Crystal record: CaVMn2O7 (Pmmn)

The starting structure is that of SrV3O7 (Pmmn), with the V on one of its sites replaced by Mn, and Sr replaced by Ca.

Method
VASP relaxed the atoms and the lattice in PBE+U, with PBE PAW potentials (O, Ca_pv, V_pv, Mn_pv), a 520 eV cutoff, Gaussian smearing of 0.05 eV, U = 3.25 eV on V d, U = 3.9 eV on Mn d and 4×2×5 k-points along the computed cell's own vectors. r2SCAN was run once at that geometry, with no U, from the same starting spins. The spins are collinear and spin–orbit coupling is left out, so no moment has an orbital part. An atom's moment is the part within a sphere round it, so the atoms' moments needn't add up to the cell's. In a test, such moments on V to Ni lay typically 0.2 to 0.4 μB from measured ordered moments. In a test, a search of spin orders like the one below ended with antiparallel spins for three in four known antiferromagnets, and with parallel ones for seven in eight ferromagnets.

Computing times, on virtual CPUs of a shared server
Method | k-points | Work | Runs | Total CPU time
PBE+U (VASP) | 4×2×5 | 1 cell of 22 atoms, relaxed | 5 | 2.2 h
r2SCAN (VASP) | 4×2×5 | 1 cell of 22 atoms, fixed geometry | 1 | 51 min
A total includes any relaxation, mostly from another method's geometry, and further runs for band edges, spin states, other properties or references, whose cells and meshes can differ.

The PBE+U formation energy is against the pure elements, each relaxed by the same method but with no U on V or Mn. It includes the fitted corrections of Wang et al. (2021) that the Materials Project uses: −0.687 eV for each O, −1.700 eV for each V and −1.668 eV for each Mn. In a test on known compounds, such values lay typically 0.05 eV per atom from measured enthalpies, and over 0.18 in one case of ten. It doesn't show whether the crystal is stable against other compounds.

Structure
The crystal is orthorhombic (Pmmn). Its 22-atom cell in JSON:
{"lattice_angstrom": [[5.4033, 0.0, 0.0], [0.0, 10.5331, 0.0], [0.0, 0.0, 5.1616]], "species": ["O", "O", "O", "O", "O", "O", "O", "O", "O", "O", "O", "O", "O", "O", "Ca", "Ca", "V", "V", "Mn", "Mn", "Mn", "Mn"], "fractional": [[0.5, 0.0, 0.6], [0.0, 0.5, 0.4], [0.0, 0.176, 0.6082], [0.5, 0.324, 0.3918], [0.5, 0.676, 0.3918], [0.0, 0.824, 0.6082], [0.7364, 0.1302, 0.0603], [0.2364, 0.3698, 0.9397], [0.7636, 0.6302, 0.9397], [0.2636, 0.8698, 0.0603], [0.7636, 0.3698, 0.9397], [0.2636, 0.1302, 0.0603], [0.7364, 0.8698, 0.0603], [0.2364, 0.6302, 0.9397], [0.0, 0.0, 0.3737], [0.5, 0.5, 0.6263], [0.5, 0.0, 0.9196], [0.0, 0.5, 0.0804], [0.5, 0.2643, 0.088], [0.5, 0.7357, 0.088], [0.0, 0.2357, 0.912], [0.0, 0.7643, 0.912]]}

Spin moments in μB, in the same order of atoms:
PBE+U: −0.13 −0.13 0.06 0.06 0.06 0.06 −0.05 −0.05 −0.05 −0.05 −0.05 −0.05 −0.05 −0.05 0.02 0.02 1.14 1.14 2.90 2.90 2.90 2.90
r2SCAN: −0.14 −0.14 0.19 0.19 0.19 0.19 0.00 0.00 0.00 0.00 0.00 0.00 0.00 0.00 0.03 0.03 1.09 1.09 2.66 2.66 2.66 2.66

Results
Property | Method and value
Net spin moment of the 22-atom cell | PBE+U gives 14.00 μB, r2SCAN gives 14.00 μB
Formation energy | PBE+U gives −2.145 eV/atom
Volume | PBE+U gives 13.35 Å³ per atom

In PBE+U the state given has parallel spins, and a gap at the computed k-points. Its spins started with sizes of 3 μB on V and 5 μB on Mn. The crystal was first relaxed from a start with parallel spins, and two other patterns of signs were then tried at that geometry. The first state is the one given. The nearest other had antiparallel spins that cancel, and lay 6 meV per atom of Mn or V above it. So small a difference leaves the true order open. The relaxation kept the symmetry of the atoms and their starting spins. Any distortions of under 0.02 Å were then averaged out.